Computed properties of NbMoCu2 (Pmm2)

This crystal was modelled from WMoCu2 (Pmm2; itself made from WIr by substitution) by replacing W by Nb.

Method
We optimised the atoms and lattice with plane-wave r2SCAN in VASP, keeping the symmetry. For comparison we relaxed it with PBE (VASP) and the machine-learned potential PET-OMat-S.

Computing times, on virtual CPUs of a shared server
Method | k-points | One run
r2SCAN (VASP) | 15×9×9 | not given
r2SCAN (GPAW) | 15×9×9 | 2.7 min on 8 CPUs
PBE (VASP) | 15×9×9 | not given
PET-OMat-S | n/a | under 1 s on 1 CPU
One run is the wall time to compute the 4-atom cell from scratch, at fixed geometry with those k-points, plus any analysis of its bands, orbitals and charges, which differs between methods.

A machine-learned potential finds that this structure, once disturbed, distorts and gains at least 64 meV per atom. The density of states is a broadened average over interpolated bands, and can be 20% or more from the value at the Fermi level itself. In a related crystal, the mean Fermi velocity still moved on a denser k-mesh. The Fermi velocity is from interpolated bands, which at times puts it 10 to 20% too low.

Structure
data_NbMoCu2
_symmetry_space_group_name_H-M 'Pmm2'
_symmetry_Int_Tables_number 25
_cell_length_a 2.691
_cell_length_b 4.411
_cell_length_c 4.787
_cell_angle_alpha 90
_cell_angle_beta 90
_cell_angle_gamma 90
loop_
_atom_site_label
_atom_site_fract_x
_atom_site_fract_y
_atom_site_fract_z
Cu1 0.5 0 0.6488
Cu2 0.5 0.5 0.347
Mo1 0 0 0.1673
Nb1 0 0.5 0.8369

Properties
Property | Method and value
Formation energy (eV/atom) | r2SCAN gives 0.183, PBE gives 0.175, PET-OMat-S gives 0.188
Volume per atom (Å³) | r2SCAN gives 14.21, PBE gives 14.50, PET-OMat-S gives 14.48
Density of states at E_F (states/eV per atom) | r2SCAN gives 0.68, PBE gives 0.77
Mean Fermi velocity (10⁵ m/s) | r2SCAN gives 3.9, PBE gives 3.6

It has no band gap in r2SCAN, and the states at the Fermi level are mainly Mo d and Nb d.

Stability
At 0 K, PET-OMat-S finds it unstable, with imaginary vibration at the zone centre (down to 43i cm⁻¹). In r2SCAN it is unstable against its elements.